Magnetic moments of Li4CrVO6 (C2/c)

The starting structure is that of Li4CrMnO6 (C2/c), with Mn replaced by V.

VASP relaxed the atoms and the lattice in PBE+U, with PBE PAW potentials (Li_sv, O, V_pv, Cr_pv), a 520 eV cutoff, Gaussian smearing of 0.05 eV, U = 3.25 eV on V d, U = 3.7 eV on Cr d and 5×5×3 k-points along the computed cell's own vectors. r2SCAN was run once at that geometry, with no U, from the same starting spins. Its potential for Cr has the 3p shell in the core. The spins are collinear and spin–orbit coupling is left out, so no moment has an orbital part. An atom's moment is the part within a sphere round it, so the atoms' moments needn't add up to the cell's. In a test, such moments on V to Ni lay typically 0.2 to 0.4 μB from measured ordered moments. In a test, a search of spin orders like the one below ended with antiparallel spins for three in four known antiferromagnets, and with parallel ones for seven in eight ferromagnets.

Computing times, on virtual CPUs of a shared server
Method | k-points | Work | Runs | Total CPU time
PBE+U (VASP) | 5×5×3 | 1 cell of 24 atoms, relaxed | 3 | 54 min
r2SCAN (VASP) | 5×5×3 | 1 cell of 24 atoms, fixed geometry | 1 | 53 min
A total includes any relaxation, mostly from another method's geometry, and further runs for band edges, spin states, other properties or references, whose cells and meshes can differ.

The PBE+U formation energy is against the pure elements, each relaxed by the same method but with no U on V or Cr. It includes the fitted corrections of Wang et al. (2021) that the Materials Project uses: −0.687 eV for each O, −1.700 eV for each V and −1.999 eV for each Cr. In a test on known compounds, such values lay typically 0.05 eV per atom from measured enthalpies, and over 0.18 in one case of ten. It doesn't show whether the crystal is stable against other compounds.

The crystal is monoclinic (C2/c). Its 24-atom cell in extended XYZ format, in Å:
24
Lattice="2.5309 -4.3684 -0.0091 2.5309 4.3684 -0.0091 -1.5855 0 9.5895" pbc="T T T"
Li 1.265 -2.184 -0.005
Li 0.473 2.184 4.79
Li 1.342 -2.185 7.183
Li 2.135 2.185 2.388
Li 0.442 -0.78 4.776
Li -0.351 0.78 9.571
Li 3.827 -0.78 0
Li 3.034 0.78 4.795
O 1.413 -2.235 3.497
O 2.856 -2.235 1.279
O 0.621 2.235 8.292
O 2.063 2.235 6.074
O 0.387 -0.673 8.274
O 2.296 -0.673 6.092
O 1.18 0.673 3.48
O 3.089 0.673 1.297
O 0.442 -0.589 1.314
O -0.35 0.589 6.109
O 3.827 -0.589 3.463
O 3.034 0.589 8.257
V 1.342 3.641 7.183
V 2.135 -3.641 2.388
Cr 2.135 -0.718 2.388
Cr 1.342 0.718 7.183

Spin moments in μB, in the same order of atoms:
PBE+U: 0.00 0.00 0.00 0.00 0.00 0.00 0.00 0.00 −0.01 −0.01 −0.01 −0.01 −0.01 −0.01 −0.01 −0.01 −0.01 −0.01 −0.01 −0.01 0.08 0.08 2.89 2.89
r2SCAN: 0.00 0.00 0.00 0.00 0.00 0.00 0.00 0.00 0.00 0.00 0.00 0.00 0.00 0.00 0.00 0.00 0.00 0.00 0.00 0.00 0.16 0.16 2.77 2.77

Property | Method and value
Net spin moment of the 24-atom cell | PBE+U gives 6.00 μB, r2SCAN gives 6.00 μB
Formation energy | PBE+U gives −2.410 eV/atom
Volume | PBE+U gives 8.83 Å³ per atom

In PBE+U the state given has parallel spins, and a gap at the computed k-points. Its spins started with sizes of 3 μB on V and 4 μB on Cr. The crystal was first relaxed from a start with parallel spins, and one other pattern of signs was then tried at that geometry. The first state is the one given. The other had antiparallel spins that cancel, and lay within 1 meV per atom of Cr of it, above or below. So small a difference leaves the true order open. The relaxation kept the symmetry of the atoms and their starting spins. Any distortions of under 0.02 Å were then averaged out.